Relaxed structures: TaNbC2

In TaNbC2, every Nb atom was replaced by Ti or V. Each began in the structure of TaNbC2, and the atoms and the lattice relaxed within its symmetry.

TaVC2 (P4/mmm), held on the lattice of TaNbC2, relaxed in PBEsol (VASP):
{"group": "P4/mmm", "cell": {"a": 3.148, "c": 4.434}, "sites": [["C", "1b", 0, 0, 0.5], ["C", "1c", 0.5, 0.5, 0], ["Ta", "1d", 0.5, 0.5, 0.5], ["V", "1a", 0, 0, 0]]}
